Relaxed structures: W3ReSSe7

In W3ReSSe7, one W atom in 6 (next to 2 S and 4 Se) was replaced by Sc, V or Mo. All runs used one cell of 24 atoms, in which the atoms and the lattice relaxed.

W3ReSSe7 (P1), relaxed in r2SCAN+D3(BJ):
24
Lattice="0.0005 6.5213 0.0002 1.1755 -3.2607 -5.5648 -12.1949 -1.6314 -5.4324" pbc="T T T"
W -8.042 -3.261 -9.24
W -8.042 -0.001 -9.24
Se -9.923 -1.631 -8.827
Se -9.923 1.63 -8.827
Se -6.491 -1.631 -8.097
Se -6.491 1.629 -8.097
Re -8.57 -1.632 -6.751
Re -8.57 1.629 -6.751
Se -10.344 -0.001 -5.99
Se -10.344 3.26 -5.99
S -3.733 -1.63 -5.64
S -3.733 1.63 -5.64
Se -7.252 -0.001 -5.34
Se -7.251 3.259 -5.34
Se -0.591 -1.631 -4.98
Se -0.591 1.63 -4.98
W -2.44 0 -4.419
W -2.44 3.261 -4.418
Se -4.474 0 -2.898
Se -4.473 3.261 -2.898
Se -1.213 0 -2.203
Se -1.212 3.26 -2.203
W -3.042 1.63 -1.599
W -3.042 4.891 -1.599

W3ReSSe7 (P1), relaxed in rVV10:
24
Lattice="0.0005 6.6208 0.0003 1.1997 -3.3105 -5.6543 -12.3073 -1.6564 -5.4904" pbc="T T T"
W -8.106 -3.311 -9.35
W -8.106 -0.001 -9.35
Se -10.034 -1.656 -8.947
Se -10.034 1.654 -8.947
Se -6.511 -1.656 -8.194
Se -6.511 1.654 -8.193
Re -8.641 -1.656 -6.841
Re -8.641 1.654 -6.841
Se -10.452 -0.001 -6.058
Se -10.452 3.309 -6.058
S -3.767 -1.655 -5.731
S -3.767 1.655 -5.731
Se -7.301 -0.001 -5.393
Se -7.3 3.309 -5.393
Se -0.569 -1.656 -5.057
Se -0.569 1.655 -5.057
W -2.456 0 -4.49
W -2.456 3.31 -4.49
Se -4.53 0 -2.948
Se -4.53 3.31 -2.948
Se -1.205 0 -2.236
Se -1.205 3.31 -2.236
W -3.072 1.655 -1.623
W -3.072 4.965 -1.622

W3ReSSe7 (P1), relaxed in r2SCAN+rVV10:
24
Lattice="0.0015 6.5255 0.0005 1.1763 -3.2629 -5.5699 -12.2651 -1.6346 -5.4492" pbc="T T T"
W -8.094 -3.265 -9.256
W -8.093 -0.002 -9.255
Se -9.979 -1.633 -8.844
Se -9.978 1.629 -8.844
Se -6.539 -1.634 -8.113
Se -6.539 1.628 -8.113
Re -8.622 -1.634 -6.768
Re -8.621 1.629 -6.768
Se -10.397 -0.002 -6.005
Se -10.396 3.26 -6.005
S -3.751 -1.632 -5.648
S -3.75 1.631 -5.647
Se -7.304 -0.003 -5.354
Se -7.303 3.26 -5.354
Se -0.606 -1.633 -4.987
Se -0.605 1.63 -4.986
W -2.457 -0.001 -4.425
W -2.456 3.262 -4.425
Se -4.492 0 -2.903
Se -4.492 3.263 -2.903
Se -1.228 -0.001 -2.208
Se -1.227 3.262 -2.208
W -3.059 1.631 -1.603
W -3.058 4.894 -1.602

W3ReSSe7 (P1), relaxed in HSE06+D3(BJ):
24
Lattice="-0.0022 6.3979 -0.0003 1.1519 -3.1991 -5.4597 -11.6806 -1.595 -5.2762" pbc="T T T"
W -7.678 -3.195 -9.037
W -7.679 0.004 -9.037
Se -9.56 -1.597 -8.626
Se -9.561 1.602 -8.626
Se -6.128 -1.596 -7.894
Se -6.129 1.603 -7.895
Re -8.201 -1.598 -6.581
Re -8.202 1.601 -6.581
Se -9.979 0.002 -5.85
Se -9.98 3.201 -5.85
S -3.627 -1.598 -5.523
S -3.628 1.601 -5.523
Se -6.864 0.002 -5.198
Se -6.865 3.201 -5.198
Se -0.475 -1.597 -4.865
Se -0.476 1.602 -4.866
W -2.323 0.002 -4.316
W -2.324 3.2 -4.316
Se -4.35 0.001 -2.835
Se -4.351 3.2 -2.835
Se -1.079 0.002 -2.136
Se -1.08 3.201 -2.137
W -2.913 1.601 -1.555
W -2.915 4.8 -1.555

Sc substituting for W (next to 2 S and 4 Se) in W3ReSSe7 (P1), 1 in 6, relaxed in r2SCAN+D3(BJ):
24
Lattice="0.0003 6.726 -0.0003 1.1878 -3.3627 -5.6469 -11.7564 -1.6819 -5.393" pbc="T T T"
W -7.669 -3.365 -9.399
W -7.669 0.001 -9.397
Se -9.479 -1.683 -8.839
Se -9.478 1.682 -8.838
Se -6.24 -1.681 -8.152
Se -6.238 1.68 -8.153
Re -8.249 -1.684 -6.661
Re -8.248 1.683 -6.664
Se -10.005 0.001 -6.025
Se -10.009 3.362 -6.023
S -3.63 -1.626 -5.694
S -3.631 1.628 -5.694
Se -6.893 0 -5.376
Se -6.895 3.362 -5.372
Se -0.46 -1.655 -5.023
Se -0.459 1.657 -5.022
W -2.309 0.002 -4.557
Sc -2.354 3.363 -4.451
Se -4.293 -0.001 -2.9
Se -4.375 3.363 -2.807
Se -1.18 -0.001 -2.245
Se -1.148 3.363 -2.135
W -2.954 1.679 -1.528
W -2.954 5.046 -1.526

Sc substituting for W (next to 2 S and 4 Se) in W3ReSSe7 (P1), 1 in 6, relaxed in rVV10:
24
Lattice="0.0005 6.8235 -0.0002 1.2081 -3.4115 -5.7386 -11.8691 -1.7067 -5.4617" pbc="T T T"
W -7.734 -3.414 -9.531
W -7.736 0.001 -9.527
Se -9.586 -1.708 -8.971
Se -9.584 1.707 -8.969
Se -6.269 -1.705 -8.266
Se -6.265 1.704 -8.267
Re -8.323 -1.705 -6.758
Re -8.321 1.703 -6.762
Se -10.122 0.001 -6.103
Se -10.121 3.409 -6.103
S -3.668 -1.654 -5.782
S -3.668 1.656 -5.782
Se -6.935 -0.001 -5.438
Se -6.942 3.41 -5.438
Se -0.442 -1.685 -5.098
Se -0.441 1.686 -5.098
W -2.327 0.001 -4.631
Sc -2.376 3.412 -4.523
Se -4.348 -0.001 -2.947
Se -4.429 3.412 -2.86
Se -1.176 -0.001 -2.279
Se -1.143 3.412 -2.175
W -2.984 1.707 -1.549
W -2.984 5.116 -1.548

Sc substituting for W (next to 2 S and 4 Se) in W3ReSSe7 (P1), 1 in 6, relaxed in HSE06+D3(BJ):
24
Lattice="0.0018 6.5645 -0.003 1.1645 -3.2794 -5.5343 -11.307 -1.6419 -5.2385" pbc="T T T"
W -7.356 -3.282 -9.178
W -7.356 0.004 -9.172
Se -9.178 -1.642 -8.639
Se -9.175 1.647 -8.635
Se -5.912 -1.639 -7.94
Se -5.908 1.642 -7.94
Re -7.927 -1.646 -6.498
Re -7.926 1.648 -6.501
Se -9.697 0.002 -5.879
Se -9.702 3.282 -5.873
S -3.525 -1.59 -5.577
S -3.543 1.605 -5.577
Se -6.548 0 -5.227
Se -6.551 3.283 -5.218
Se -0.374 -1.617 -4.909
Se -0.359 1.632 -4.9
W -2.211 0.012 -4.446
Sc -2.252 3.276 -4.336
Se -4.192 -0.01 -2.839
Se -4.267 3.283 -2.757
Se -1.051 -0.01 -2.179
Se -1.018 3.283 -2.078
W -2.83 1.615 -1.513
W -2.833 4.938 -1.496

V substituting for W (next to 2 S and 4 Se) in W3ReSSe7 (P1), 1 in 6, relaxed in r2SCAN+D3(BJ):
24
Lattice="0.0002 6.592 0 1.1695 -3.296 -5.5557 -11.8324 -1.6484 -5.3605" pbc="T T T"
W -7.747 -3.297 -9.258
W -7.747 0 -9.261
Se -9.589 -1.648 -8.753
Se -9.587 1.647 -8.752
Se -6.271 -1.646 -8.047
Se -6.269 1.645 -8.047
Re -8.309 -1.646 -6.62
Re -8.308 1.645 -6.621
Se -10.088 0.001 -5.963
Se -10.087 3.295 -5.967
S -3.622 -1.676 -5.578
S -3.622 1.676 -5.578
Se -6.936 -0.001 -5.306
Se -6.938 3.296 -5.309
Se -0.556 -1.674 -4.935
Se -0.556 1.674 -4.935
W -2.369 0 -4.393
V -2.363 3.296 -4.392
Se -4.381 0 -2.859
Se -4.345 3.296 -2.888
Se -1.157 0 -2.18
Se -1.174 3.296 -2.215
W -2.966 1.647 -1.568
W -2.966 4.945 -1.568

V substituting for W (next to 2 S and 4 Se) in W3ReSSe7 (P1), 1 in 6, relaxed in rVV10:
24
Lattice="0.0002 6.6907 0.0001 1.1912 -3.3454 -5.6475 -11.9741 -1.6731 -5.4328" pbc="T T T"
W -7.834 -3.345 -9.392
W -7.835 -0.001 -9.391
Se -9.719 -1.674 -8.89
Se -9.716 1.673 -8.887
Se -6.319 -1.672 -8.163
Se -6.319 1.671 -8.164
Re -8.404 -1.674 -6.722
Re -8.404 1.673 -6.721
Se -10.222 0 -6.048
Se -10.224 3.344 -6.046
S -3.664 -1.702 -5.67
S -3.664 1.702 -5.67
Se -7.003 -0.001 -5.376
Se -7.005 3.345 -5.373
Se -0.544 -1.7 -5.013
Se -0.544 1.7 -5.013
W -2.395 0 -4.468
V -2.388 3.346 -4.465
Se -4.444 0 -2.908
Se -4.407 3.346 -2.938
Se -1.158 0 -2.215
Se -1.175 3.345 -2.249
W -3.002 1.673 -1.59
W -3.002 5.018 -1.59

V substituting for W (next to 2 S and 4 Se) in W3ReSSe7 (P1), 1 in 6, relaxed in HSE06+D3(BJ):
24
Lattice="0.0005 6.4349 0 1.1424 -3.2174 -5.437 -11.4025 -1.6096 -5.213" pbc="T T T"
W -7.453 -3.22 -9.04
W -7.454 0 -9.045
Se -9.304 -1.608 -8.551
Se -9.303 1.607 -8.549
Se -5.965 -1.605 -7.836
Se -5.961 1.603 -7.837
Re -8.007 -1.604 -6.452
Re -8.005 1.603 -6.455
Se -9.8 0.002 -5.82
Se -9.797 3.215 -5.827
S -3.54 -1.645 -5.455
S -3.54 1.645 -5.455
Se -6.607 -0.001 -5.159
Se -6.61 3.217 -5.165
Se -0.462 -1.64 -4.811
Se -0.461 1.639 -4.812
W -2.272 0 -4.283
V -2.262 3.217 -4.287
Se -4.281 0 -2.798
Se -4.236 3.217 -2.834
Se -1.057 3.217 -2.156
Se -1.035 0 -2.114
W -2.851 1.605 -1.529
W -2.851 4.83 -1.529

Mo substituting for W (next to 2 S and 4 Se) in W3ReSSe7 (P1), 1 in 6, relaxed in r2SCAN+D3(BJ) (doubtful: the cells may differ in a second way, such as a distortion that only some of them made, so their differences needn't come from the stated change):
24
Lattice="0.0009 6.5397 0.0005 1.173 -3.2701 -5.5436 -12.2342 -1.637 -5.4249" pbc="T T T"
W -8.064 -3.446 -9.255
W -8.069 0.158 -9.233
Se -9.827 -1.648 -8.784
Se -10.068 1.631 -8.817
Se -6.645 -1.649 -8.107
Se -6.412 1.63 -8.037
Re -8.583 1.651 -6.816
Re -8.629 -1.645 -6.599
Se -10.381 0.037 -5.993
Se -10.391 3.235 -5.973
S -3.744 -1.63 -5.625
S -3.741 1.634 -5.621
Se -7.269 0.036 -5.337
Se -7.267 3.234 -5.315
Se -0.602 -1.63 -4.962
Se -0.603 1.632 -4.963
W -2.453 0 -4.413
Mo -2.444 3.272 -4.404
Se -4.482 0.005 -2.891
Se -4.483 3.268 -2.893
Se -1.228 0 -2.198
Se -1.227 3.272 -2.192
W -3.053 1.642 -1.593
W -3.057 4.901 -1.596

Mo substituting for W (next to 2 S and 4 Se) in W3ReSSe7 (P1), 1 in 6, relaxed in rVV10 (doubtful: the cells may differ in a second way, such as a distortion that only some of them made, so their differences needn't come from the stated change):
24
Lattice="0.0015 6.6449 0.0005 1.1937 -3.3226 -5.6326 -12.3341 -1.6643 -5.4868" pbc="T T T"
W -8.119 -3.502 -9.384
W -8.124 0.159 -9.354
Se -9.921 -1.677 -8.906
Se -10.165 1.659 -8.941
Se -6.667 -1.678 -8.211
Se -6.431 1.657 -8.142
Re -8.647 1.684 -6.905
Re -8.694 -1.679 -6.684
Se -10.482 0.035 -6.072
Se -10.497 3.287 -6.045
S -3.778 -1.657 -5.712
S -3.774 1.661 -5.708
Se -7.304 0.034 -5.402
Se -7.3 3.286 -5.371
Se -0.58 -1.656 -5.036
Se -0.581 1.658 -5.037
W -2.469 0 -4.483
Mo -2.458 3.325 -4.474
Se -4.538 0.006 -2.938
Se -4.537 3.321 -2.94
Se -1.219 0 -2.229
Se -1.218 3.325 -2.223
W -3.081 1.669 -1.615
W -3.084 4.98 -1.617

Mo substituting for W (next to 2 S and 4 Se) in W3ReSSe7 (P1), 1 in 6, relaxed in r2SCAN+rVV10 (doubtful: the cells may differ in a second way, such as a distortion that only some of them made, so their differences needn't come from the stated change):
24
Lattice="0.0011 6.5434 0.0004 1.1735 -3.2718 -5.5487 -12.311 -1.6382 -5.4449" pbc="T T T"
W -8.122 -3.444 -9.273
W -8.125 0.159 -9.258
Se -9.887 -1.645 -8.806
Se -10.128 1.633 -8.84
Se -6.699 -1.646 -8.128
Se -6.466 1.632 -8.059
Re -8.64 1.646 -6.837
Re -8.686 -1.645 -6.62
Se -10.441 0.035 -6.009
Se -10.448 3.235 -5.996
S -3.766 -1.632 -5.631
S -3.762 1.634 -5.628
Se -7.325 0.034 -5.352
Se -7.323 3.234 -5.337
Se -0.619 -1.631 -4.967
Se -0.62 1.632 -4.969
W -2.472 0 -4.418
Mo -2.463 3.274 -4.409
Se -4.504 0.005 -2.895
Se -4.505 3.27 -2.896
Se -1.245 0 -2.201
Se -1.244 3.274 -2.195
W -3.073 1.643 -1.596
W -3.076 4.903 -1.598

Mo substituting for W (next to 2 S and 4 Se) in W3ReSSe7 (P1), 1 in 6, relaxed in HSE06+D3(BJ) (doubtful: the cells may differ in a second way, such as a distortion that only some of them made, so their differences needn't come from the stated change):
24
Lattice="0.0013 6.4129 0.0004 1.1493 -3.2065 -5.4422 -11.7173 -1.606 -5.2681" pbc="T T T"
W -7.7 -3.359 -9.049
W -7.701 0.142 -9.042
Se -9.471 -1.61 -8.59
Se -9.687 1.6 -8.623
Se -6.269 -1.61 -7.907
Se -6.058 1.598 -7.846
Re -8.212 1.605 -6.642
Re -8.255 -1.609 -6.443
Se -10.015 0.031 -5.849
Se -10.017 3.171 -5.843
S -3.638 -1.604 -5.505
S -3.632 1.607 -5.5
Se -6.878 0.03 -5.191
Se -6.877 3.171 -5.185
Se -0.488 -1.6 -4.844
Se -0.49 1.601 -4.847
W -2.336 -0.001 -4.308
Mo -2.324 3.209 -4.301
Se -4.36 0.007 -2.825
Se -4.354 3.203 -2.831
Se -1.092 0 -2.128
Se -1.096 3.208 -2.126
W -2.923 1.608 -1.545
W -2.927 4.807 -1.549
